Relaxed structures: PtAgO2

Films of PtAgO2 with (001) faces were cut to different thicknesses. Each has the bulk's composition, and bare surfaces. Indices refer to the conventional cell of the ordered crystal (P2/m). The in-plane lattice was held at the bulk's, and all atoms relaxed.

The (001) surface of PtAgO2 (P2/m), 8.4 Å film, relaxed in r2SCAN:
12
Lattice="6.2446 0 0 0 3.0906 0 0 0 21.1512" pbc="T T F"
O 1.443 1.544 7.221
Ag 3.476 1.544 7.777
Pt 0.435 3.089 7.961
O 5.548 1.544 8.63
O 3.769 3.089 9.933
Pt 4.895 1.544 10.576
Ag 1.773 3.089 10.576
O 6.021 3.089 11.219
O 4.242 1.544 12.521
Pt 3.111 3.089 13.19
Ag 0.07 1.544 13.374
O 2.103 1.544 13.93

The (001) surface of PtAgO2 (P2/m), 8.4 Å film, relaxed in PBEsol:
12
Lattice="6.1905 -0.0004 0 -0.0002 3.0894 0 0 0 21.1512" pbc="T T F"
O 1.456 1.544 7.248
Ag 3.464 1.544 7.793
Pt 0.456 3.088 7.992
O 5.507 1.543 8.63
O 3.734 3.088 9.93
Pt 4.853 1.543 10.576
Ag 1.757 3.088 10.576
O 5.972 3.088 11.221
O 4.198 1.543 12.521
Pt 3.059 3.088 13.159
Ag 0.051 1.543 13.358
O 2.059 1.543 13.903

The (001) surface of PtAgO2 (P2/m), 14.0 Å film, relaxed in r2SCAN:
20
Lattice="6.2446 0 0 0 3.0906 0 0 0 26.7365" pbc="T T F"
O 1.567 1.544 7.197
Ag 3.632 1.544 7.695
Pt 0.574 3.089 7.956
O 5.711 1.544 8.645
O 3.768 3.089 9.814
Pt 4.853 1.544 10.517
Ag 1.759 3.089 10.577
O 5.953 3.089 11.259
O 3.67 1.544 12.125
Ag 0.282 3.089 13.368
Pt 3.405 3.089 13.368
O 3.14 1.544 14.612
O 0.857 3.089 15.478
Pt 1.957 1.544 16.22
Ag 5.051 3.089 16.16
O 3.041 3.089 16.923
O 1.099 1.544 18.091
Pt 6.236 3.089 18.781
Ag 3.177 1.544 19.042
O 5.243 1.544 19.539

The (001) surface of PtAgO2 (P2/m), 14.0 Å film, relaxed in PBEsol:
20
Lattice="6.1905 -0.0004 0 -0.0002 3.0894 0 0 0 26.7365" pbc="T T F"
O 1.564 1.544 7.228
Ag 3.595 1.543 7.743
Pt 0.575 3.088 7.986
O 5.652 1.543 8.652
O 3.743 3.088 9.848
Pt 4.831 1.543 10.537
Ag 1.753 3.088 10.575
O 5.929 3.088 11.274
O 3.673 1.543 12.154
Ag 0.28 3.088 13.368
Pt 3.375 3.088 13.368
O 3.078 1.543 14.583
O 0.821 3.087 15.463
Pt 1.919 1.543 16.199
Ag 4.997 3.087 16.161
O 3.007 3.088 16.888
O 1.099 1.543 18.084
Pt 6.175 3.087 18.751
Ag 3.156 1.542 18.994
O 5.187 1.542 19.509

The (001) surface of PtAgO2 (P2/m), 19.5 Å film, relaxed in r2SCAN:
28
Lattice="6.2446 0 0 0 3.0906 0 0 0 32.3219" pbc="T T F"
O 1.515 1.543 7.175
Ag 3.576 1.543 7.681
Pt 0.517 3.089 7.928
O 5.651 1.543 8.615
O 3.728 3.089 9.815
Pt 4.818 1.543 10.504
Ag 1.729 3.088 10.548
O 5.932 3.089 11.215
O 3.668 1.543 12.144
Ag 0.327 3.089 13.287
Pt 3.503 3.089 13.412
O 3.309 1.543 14.701
O 0.874 3.089 15.371
Pt 1.914 1.543 16.161
Ag 5.036 3.089 16.161
O 2.954 3.089 16.951
O 0.52 1.543 17.621
Pt 0.325 3.089 18.91
Ag 3.502 3.089 19.035
O 0.16 1.543 20.178
O 4.141 3.089 21.107
Pt 5.255 1.543 21.818
Ag 2.099 3.089 21.774
O 0.1 3.089 22.507
O 4.422 1.543 23.707
Pt 3.311 3.089 24.394
Ag 0.252 1.543 24.641
O 2.313 1.543 25.147

The (001) surface of PtAgO2 (P2/m), 19.5 Å film, relaxed in PBEsol:
28
Lattice="6.1905 -0.0004 0 -0.0002 3.0894 0 0 0 32.3219" pbc="T T F"
O 1.514 1.542 7.224
Ag 3.539 1.542 7.753
Pt 0.52 3.087 7.974
O 5.593 1.542 8.638
O 3.708 3.087 9.87
Pt 4.802 1.542 10.545
Ag 1.727 3.087 10.561
O 5.914 3.087 11.25
O 3.673 1.542 12.191
Ag 0.36 3.087 13.301
Pt 3.496 3.087 13.438
O 3.281 1.542 14.705
O 0.854 3.087 15.381
Pt 1.898 1.543 16.161
Ag 4.993 3.087 16.161
O 2.941 3.087 16.941
O 0.514 1.543 17.617
Pt 0.298 3.087 18.884
Ag 3.435 3.087 19.021
O 0.122 1.543 20.131
O 4.072 3.087 21.072
Pt 5.184 1.543 21.777
Ag 2.068 3.088 21.761
O 0.087 3.088 22.452
O 4.392 1.543 23.684
Pt 3.275 3.087 24.347
Ag 0.256 1.543 24.569
O 2.281 1.543 25.098
